Relaxed structures: Ti2CGe

One point defect at a time was put into Ti2CGe: C vacancy; Ti vacancy; Ge vacancy. The perfect cell has 32 atoms. Its lattice was held, and the atoms relaxed.

A neutral Ge vacancy in Ti2CGe (P63/mmc), 32-atom cell, relaxed in r2SCAN (VASP):
{"group": "P-6m2", "cell": {"a": 6.175, "c": 12.909}, "sites": [["C", "2i", "2/3", "1/3", 0.2465], ["C", "6n", 0.1673, 0.3346, 0.2474], ["Ge", "1d", "1/3", "2/3", 0.5], ["Ge", "3j", 0.5062, 0.0124, 0], ["Ge", "3k", 0.331, 0.1655, 0.5], ["Ti", "2g", 0, 0, 0.3373], ["Ti", "2h", "1/3", "2/3", 0.1574], ["Ti", "6n", 0.0007, 0.5003, 0.3379], ["Ti", "6n", 0.3318, 0.1659, 0.1596]]}

A neutral Ge vacancy in Ti2CGe (P63/mmc), 32-atom cell, relaxed in PBEsol (VASP):
{"group": "P-6m2", "cell": {"a": 6.108, "c": 12.886}, "sites": [["C", "2i", "2/3", "1/3", 0.2467], ["C", "6n", 0.1671, 0.3342, 0.2475], ["Ge", "1d", "1/3", "2/3", 0.5], ["Ge", "3j", 0.5058, 0.0117, 0], ["Ge", "3k", 0.3311, 0.1656, 0.5], ["Ti", "2g", 0, 0, 0.3371], ["Ti", "2h", "1/3", "2/3", 0.158], ["Ti", "6n", 0.0005, 0.5002, 0.3376], ["Ti", "6n", 0.3324, 0.1662, 0.1598]]}
